Relaxed structures: Hg3Zn3Se5Te

The amount of Bi in Hg3Zn3Se5Te was varied, by putting it in place of one Se atom (site 5 of 5) in cells of 36 and 12 atoms. In each cell the atoms and the lattice relaxed.

Hg3Zn3Se5Te (P3m1), relaxed in PBE (GPAW):
{"group": "P3m1", "cell": {"a": 4.265, "c": 21.311}, "sites": [["Hg", "1a", 0, 0, 0.0195], ["Hg", "1a", 0, 0, 0.6492], ["Hg", "1c", "2/3", "1/3", 0.8446], ["Se", "1a", 0, 0, 0.1456], ["Se", "1a", 0, 0, 0.4486], ["Se", "1c", "2/3", "1/3", 0.2969], ["Se", "1c", "2/3", "1/3", 0.5994], ["Se", "1c", "2/3", "1/3", 0.9691], ["Te", "1a", 0, 0, 0.7821], ["Zn", "1a", 0, 0, 0.3319], ["Zn", "1c", "2/3", "1/3", 0.1803], ["Zn", "1c", "2/3", "1/3", 0.4828]]}

Bi substituting for Se (site 5 of 5) in Hg3Zn3Se5Te (P3m1), 6.67% Bi, relaxed in r2SCAN (VASP):
{"group": "P31m", "cell": {"a": 7.267, "c": 21.347}, "sites": [["Bi", "1a", 0, 0, 0.0565], ["Hg", "1a", 0, 0, 0.1982], ["Hg", "2b", "1/3", "2/3", 0.1411], ["Hg", "3c", 0, 0.6592, 0.3524], ["Hg", "3c", 0, 0.7018, 0.9754], ["Se", "1a", 0, 0, 0.3983], ["Se", "1a", 0, 0, 0.7014], ["Se", "2b", "1/3", "2/3", 0.0221], ["Se", "2b", "1/3", "2/3", 0.4044], ["Se", "2b", "1/3", "2/3", 0.7014], ["Se", "3c", 0, 0.6659, 0.851], ["Se", "3c", 0, 0.6686, 0.5513], ["Te", "3c", 0, 0.6316, 0.2205], ["Zn", "1a", 0, 0, 0.5146], ["Zn", "1a", 0, 0, 0.817], ["Zn", "2b", "1/3", "2/3", 0.5196], ["Zn", "2b", "1/3", "2/3", 0.8173], ["Zn", "3c", 0, 0.6677, 0.6668]]}

Bi substituting for Se (site 5 of 5) in Hg3Zn3Se5Te (P3m1), 6.67% Bi, relaxed in PBEsol (VASP):
{"group": "P31m", "cell": {"a": 7.221, "c": 21.197}, "sites": [["Bi", "1a", 0, 0, 0.0543], ["Hg", "1a", 0, 0, 0.1923], ["Hg", "2b", "1/3", "2/3", 0.1427], ["Hg", "3c", 0, 0.6601, 0.3523], ["Hg", "3c", 0, 0.6944, 0.9758], ["Se", "1a", 0, 0, 0.3981], ["Se", "1a", 0, 0, 0.7017], ["Se", "2b", "1/3", "2/3", 0.023], ["Se", "2b", "1/3", "2/3", 0.4038], ["Se", "2b", "1/3", "2/3", 0.7014], ["Se", "3c", 0, 0.6658, 0.8514], ["Se", "3c", 0, 0.6685, 0.5512], ["Te", "3c", 0, 0.6332, 0.2207], ["Zn", "1a", 0, 0, 0.5149], ["Zn", "1a", 0, 0, 0.8175], ["Zn", "2b", "1/3", "2/3", 0.5193], ["Zn", "2b", "1/3", "2/3", 0.8175], ["Zn", "3c", 0, 0.6676, 0.6672]]}

Bi substituting for Se (site 5 of 5) in Hg3Zn3Se5Te (P3m1), 6.67% Bi, relaxed in PBE (CP2K):
{"group": "P31m", "cell": {"a": 7.398, "c": 21.683}, "sites": [["Bi", "1a", 0, 0, 0.0466], ["Hg", "1a", 0, 0, 0.1813], ["Hg", "2b", "1/3", "2/3", 0.1467], ["Hg", "3c", 0, 0.6621, 0.3543], ["Hg", "3c", 0, 0.681, 0.9748], ["Se", "1a", 0, 0, 0.4006], ["Se", "1a", 0, 0, 0.7018], ["Se", "2b", "1/3", "2/3", 0.0265], ["Se", "2b", "1/3", "2/3", 0.4046], ["Se", "2b", "1/3", "2/3", 0.7002], ["Se", "3c", 0, 0.6642, 0.8501], ["Se", "3c", 0, 0.668, 0.5519], ["Te", "3c", 0, 0.6418, 0.2218], ["Zn", "1a", 0, 0, 0.5169], ["Zn", "1a", 0, 0, 0.8172], ["Zn", "2b", "1/3", "2/3", 0.52], ["Zn", "2b", "1/3", "2/3", 0.8148], ["Zn", "3c", 0, 0.6673, 0.6671]]}

Bi substituting for Se (site 5 of 5) in Hg3Zn3Se5Te (P3m1), 20% Bi, relaxed in r2SCAN (VASP):
12
Lattice="2.0945 -3.6277 0 2.0945 3.6277 0 0 0 21.9849" pbc="T T T"
Hg 2.094 -1.209 0.784
Se 2.094 -1.209 3.425
Zn 2.094 1.209 4.182
Se 2.094 1.209 6.628
Zn 2.094 -1.209 7.392
Se 2.094 -1.209 9.838
Zn 2.094 1.209 10.586
Se 2.094 1.209 13.028
Hg 2.094 -1.209 14.134
Te 2.094 -1.209 16.923
Hg 2.094 1.209 18.335
Bi 2.094 1.209 21.16

Bi substituting for Se (site 5 of 5) in Hg3Zn3Se5Te (P3m1), 20% Bi, relaxed in PBEsol (VASP):
12
Lattice="2.0792 -3.6013 0 2.0792 3.6013 0 0 0 21.8441" pbc="T T T"
Hg 2.079 -1.2 0.777
Se 2.079 -1.2 3.398
Zn 2.079 1.2 4.151
Se 2.079 1.2 6.591
Zn 2.079 -1.2 7.346
Se 2.079 -1.2 9.785
Zn 2.079 1.2 10.521
Se 2.079 1.2 12.957
Hg 2.079 -1.2 14.042
Te 2.079 -1.2 16.812
Hg 2.079 1.2 18.208
Bi 2.079 1.2 21.016

Bi substituting for Se (site 5 of 5) in Hg3Zn3Se5Te (P3m1), 20% Bi, relaxed in PBE (GPAW):
12
Lattice="2.1212 -3.674 0 2.1212 3.674 0 0 0 22.2125" pbc="T T T"
Hg 2.121 -1.225 0.791
Se 2.121 -1.225 3.462
Zn 2.121 1.225 4.234
Se 2.121 1.225 6.706
Zn 2.121 -1.225 7.477
Se 2.121 -1.225 9.95
Zn 2.121 1.225 10.703
Se 2.121 1.225 13.175
Hg 2.121 -1.225 14.274
Te 2.121 -1.225 17.098
Hg 2.121 1.225 18.491
Bi 2.121 1.225 21.361
